Ca4RhAl3 (Pmm2)

This crystal was derived from Ca4RhGa3 (Pmm2) by replacing Ga by Al.

r2SCAN: meta-GGA DFT (VASP), gave the structure
PBEsol: plane-wave DFT (GPAW), relaxed for itself
SevenNet-l3i5: machine-learned potential, relaxed for itself

Computing times, on virtual CPUs of a shared AMD EPYC server
Method | k-points | One run
r2SCAN (VASP) | 10×10×4 | not given
PBEsol (GPAW) | 10×10×4 | 6.7 min on 8 CPUs
r2SCAN-L (VASP) | 10×10×4 | not given
SevenNet-l3i5 | n/a | under 1 s on 1 CPU
One run is the wall time to compute the 8-atom cell from scratch, at fixed geometry with those k-points, plus any analysis of its bands, orbitals and charges, which differs between methods.

The density of states is a broadened average over interpolated bands, and can be 20% or more from the value at the Fermi level itself.

{"space_group": "Pmm2 (No. 25)", "abc_angstrom": [4.331, 4.368, 11.316], "angles": [90, 90, 90], "sites": [["Ca", "1a", 0, 0, 0.9958], ["Ca", "1b", 0, 0.5, 0.3034], ["Ca", "1c", 0.5, 0, 0.5251], ["Ca", "1d", 0.5, 0.5, 0.7979], ["Al", "1b", 0, 0.5, 0.6052], ["Al", "1c", 0.5, 0, 0.2183], ["Al", "1d", 0.5, 0.5, 0.0886], ["Rh", "1a", 0, 0, 0.7051]]}

At 0 K, SevenNet-l3i5 finds no imaginary vibration in a supercell of 64 atoms.

Method | Formation energy (eV/atom) | Volume per atom (Å³) | Bulk modulus (GPa) | Density of states at E_F (states/eV per atom)
r2SCAN | −0.340 | 26.76 | n/a | 0.57
PBEsol | −0.291 | 25.78 | n/a | 0.59
SevenNet-l3i5 | −0.359 | 27.02 | 38 | n/a

It has no band gap in r2SCAN, and the states at the Fermi level are mainly Ca d, Rh d and Al p.